Relaxed structures: Mg4ZnSe5

A uniaxial stress strained Mg4ZnSe5 along [1-100]. Positive strain is tensile. Indices refer to the conventional cell of the ordered crystal (R3m). On the cubic axes of the simpler crystal in which Mg and Zn aren't told apart, [1-100] is of the type <211>. The atoms and the rest of the lattice relaxed, so that the only stress is the imposed one.

Mg4ZnSe5 (R3m), -1.5% uniaxial strain along [1-100], relaxed in HSE06:
{"group": "Cm", "cell": {"a": 7.116, "b": 4.2, "c": 17.258, "beta": 97.29}, "sites": [["Mg", "2a", 0.001, 0, 0.0001], ["Mg", "2a", 0.0999, 0.5, 0.7971], ["Mg", "2a", 0.3033, 0.5, 0.4056], ["Mg", "2a", 0.4021, 0, 0.2029], ["Se", "2a", 0.0494, 0, 0.1505], ["Se", "2a", 0.1483, 0.5, 0.9477], ["Se", "2a", 0.2475, 0, 0.7459], ["Se", "2a", 0.3511, 0.5, 0.5564], ["Se", "2a", 0.4506, 0, 0.3533], ["Zn", "2a", 0.2006, 0, 0.6017]]}

Mg4ZnSe5 (R3m), -1.5% uniaxial strain along [1-100], relaxed in PBEsol:
{"group": "Cm", "cell": {"a": 7.078, "b": 4.178, "c": 17.203, "beta": 97.26}, "sites": [["Mg", "2a", 0.001, 0, 0.9999], ["Mg", "2a", 0.0998, 0.5, 0.7963], ["Mg", "2a", 0.3037, 0.5, 0.4067], ["Mg", "2a", 0.4022, 0, 0.2034], ["Se", "2a", 0.0492, 0, 0.1504], ["Se", "2a", 0.148, 0.5, 0.9469], ["Se", "2a", 0.2471, 0, 0.7444], ["Se", "2a", 0.3515, 0.5, 0.5577], ["Se", "2a", 0.4507, 0, 0.3538], ["Zn", "2a", 0.2005, 0, 0.6015]]}

Mg4ZnSe5 (R3m), -1.5% uniaxial strain along [1-100], relaxed in r2SCAN:
{"group": "Cm", "cell": {"a": 7.1, "b": 4.191, "c": 17.224, "beta": 97.27}, "sites": [["Mg", "2a", 0.0978, 0.5, 0.7969], ["Mg", "2a", 0.1966, 0, 0.594], ["Mg", "2a", 0.4003, 0, 0.2033], ["Mg", "2a", 0.4991, 0.5, 0.0001], ["Se", "2a", 0.0493, 0.5, 0.6464], ["Se", "2a", 0.1487, 0, 0.4431], ["Se", "2a", 0.2527, 0.5, 0.2547], ["Se", "2a", 0.3518, 0, 0.0527], ["Se", "2a", 0.4506, 0.5, 0.8496], ["Zn", "2a", 0.2994, 0.5, 0.3982]]}

Mg4ZnSe5 (R3m), +1.5% uniaxial strain along [1-100], relaxed in HSE06:
{"group": "Cm", "cell": {"a": 7.333, "b": 4.145, "c": 17.211, "beta": 98.7}, "sites": [["Mg", "2a", 0.098, 0.5, 0.7966], ["Mg", "2a", 0.3004, 0.5, 0.4049], ["Mg", "2a", 0.3997, 0, 0.2023], ["Mg", "2a", 0.4989, 0.5, 0.9996], ["Se", "2a", 0.051, 0, 0.151], ["Se", "2a", 0.1503, 0.5, 0.9482], ["Se", "2a", 0.2498, 0, 0.7465], ["Se", "2a", 0.3532, 0.5, 0.5567], ["Se", "2a", 0.4518, 0, 0.3538], ["Zn", "2a", 0.2006, 0, 0.6014]]}

Mg4ZnSe5 (R3m), +1.5% uniaxial strain along [1-100], relaxed in PBEsol:
{"group": "Cm", "cell": {"a": 7.293, "b": 4.121, "c": 17.153, "beta": 98.71}, "sites": [["Mg", "2a", 0.0976, 0.5, 0.7958], ["Mg", "2a", 0.3007, 0.5, 0.4061], ["Mg", "2a", 0.3999, 0, 0.2028], ["Mg", "2a", 0.4988, 0.5, 0.9994], ["Se", "2a", 0.0511, 0, 0.1509], ["Se", "2a", 0.15, 0.5, 0.9474], ["Se", "2a", 0.2494, 0, 0.7451], ["Se", "2a", 0.3538, 0.5, 0.5581], ["Se", "2a", 0.452, 0, 0.3543], ["Zn", "2a", 0.2005, 0, 0.6011]]}

Mg4ZnSe5 (R3m), +1.5% uniaxial strain along [1-100], relaxed in r2SCAN:
{"group": "Cm", "cell": {"a": 7.316, "b": 4.135, "c": 17.18, "beta": 98.71}, "sites": [["Mg", "2a", 0.0978, 0.5, 0.7962], ["Mg", "2a", 0.3005, 0.5, 0.4054], ["Mg", "2a", 0.3997, 0, 0.2025], ["Mg", "2a", 0.4989, 0.5, 0.9994], ["Se", "2a", 0.051, 0, 0.151], ["Se", "2a", 0.1501, 0.5, 0.9479], ["Se", "2a", 0.2496, 0, 0.746], ["Se", "2a", 0.3534, 0.5, 0.5573], ["Se", "2a", 0.4519, 0, 0.3541], ["Zn", "2a", 0.2006, 0, 0.6014]]}

Mg4ZnSe5 (R3m), +3% uniaxial strain along [1-100], relaxed in HSE06:
{"group": "Cm", "cell": {"a": 7.441, "b": 4.121, "c": 17.175, "beta": 99.3}, "sites": [["Mg", "2a", 0.0021, 0, 0.0008], ["Mg", "2a", 0.1015, 0.5, 0.798], ["Mg", "2a", 0.2009, 0, 0.5955], ["Mg", "2a", 0.403, 0, 0.2036], ["Se", "2a", 0.0476, 0.5, 0.6459], ["Se", "2a", 0.1458, 0, 0.443], ["Se", "2a", 0.2492, 0.5, 0.2531], ["Se", "2a", 0.3489, 0, 0.0515], ["Se", "2a", 0.4483, 0.5, 0.8487], ["Zn", "2a", 0.2992, 0.5, 0.3988]]}

Mg4ZnSe5 (R3m), +3% uniaxial strain along [1-100], relaxed in PBEsol:
{"group": "Cm", "cell": {"a": 7.401, "b": 4.097, "c": 17.115, "beta": 99.36}, "sites": [["Mg", "2a", 0.0023, 0, 0.001], ["Mg", "2a", 0.1013, 0.5, 0.7975], ["Mg", "2a", 0.2006, 0, 0.5944], ["Mg", "2a", 0.4034, 0, 0.2045], ["Se", "2a", 0.0474, 0.5, 0.6454], ["Se", "2a", 0.1452, 0, 0.4417], ["Se", "2a", 0.2497, 0.5, 0.2544], ["Se", "2a", 0.3491, 0, 0.0522], ["Se", "2a", 0.4482, 0.5, 0.8488], ["Zn", "2a", 0.2992, 0.5, 0.399]]}

Mg4ZnSe5 (R3m), +3% uniaxial strain along [1-100], relaxed in r2SCAN:
{"group": "Cm", "cell": {"a": 7.425, "b": 4.112, "c": 17.145, "beta": 99.33}, "sites": [["Mg", "2a", 0.0021, 0, 0.0009], ["Mg", "2a", 0.1014, 0.5, 0.7978], ["Mg", "2a", 0.2008, 0, 0.595], ["Mg", "2a", 0.4032, 0, 0.2041], ["Se", "2a", 0.0475, 0.5, 0.6457], ["Se", "2a", 0.1455, 0, 0.4425], ["Se", "2a", 0.2494, 0.5, 0.2536], ["Se", "2a", 0.349, 0, 0.0518], ["Se", "2a", 0.4483, 0.5, 0.8487], ["Zn", "2a", 0.299, 0.5, 0.3988]]}

Mg4ZnSe5 (R3m), +3% uniaxial strain along [1-100], other dimensions held, relaxed in HSE06:
{"group": "Cm", "cell": {"a": 7.441, "b": 4.171, "c": 17.249, "beta": 98.27}, "sites": [["Mg", "2a", 0.0963, 0.5, 0.7964], ["Mg", "2a", 0.2997, 0.5, 0.4046], ["Mg", "2a", 0.3987, 0, 0.202], ["Mg", "2a", 0.4977, 0.5, 0.9993], ["Se", "2a", 0.0518, 0, 0.1512], ["Se", "2a", 0.1508, 0.5, 0.9484], ["Se", "2a", 0.2499, 0, 0.7468], ["Se", "2a", 0.3546, 0.5, 0.5569], ["Se", "2a", 0.4529, 0, 0.354], ["Zn", "2a", 0.2014, 0, 0.6014]]}

Mg4ZnSe5 (R3m), +3% uniaxial strain along [1-100], other dimensions held, relaxed in PBEsol:
{"group": "Cm", "cell": {"a": 7.401, "b": 4.149, "c": 17.192, "beta": 98.25}, "sites": [["Mg", "2a", 0.0025, 0, 0.0009], ["Mg", "2a", 0.1011, 0.5, 0.7975], ["Mg", "2a", 0.1999, 0, 0.5943], ["Mg", "2a", 0.4045, 0, 0.2045], ["Se", "2a", 0.0467, 0.5, 0.6454], ["Se", "2a", 0.1446, 0, 0.4417], ["Se", "2a", 0.2509, 0.5, 0.2545], ["Se", "2a", 0.3494, 0, 0.0523], ["Se", "2a", 0.448, 0.5, 0.8489], ["Zn", "2a", 0.2986, 0.5, 0.3988]]}

Mg4ZnSe5 (R3m), +3% uniaxial strain along [1-100], other dimensions held, relaxed in r2SCAN:
{"group": "Cm", "cell": {"a": 7.424, "b": 4.162, "c": 17.217, "beta": 98.26}, "sites": [["Mg", "2a", 0.0959, 0.5, 0.7959], ["Mg", "2a", 0.2998, 0.5, 0.4051], ["Mg", "2a", 0.3987, 0, 0.2022], ["Mg", "2a", 0.4976, 0.5, 0.9991], ["Se", "2a", 0.0518, 0, 0.1512], ["Se", "2a", 0.1506, 0.5, 0.9481], ["Se", "2a", 0.2496, 0, 0.7463], ["Se", "2a", 0.3549, 0.5, 0.5575], ["Se", "2a", 0.453, 0, 0.3543], ["Zn", "2a", 0.2016, 0, 0.6015]]}
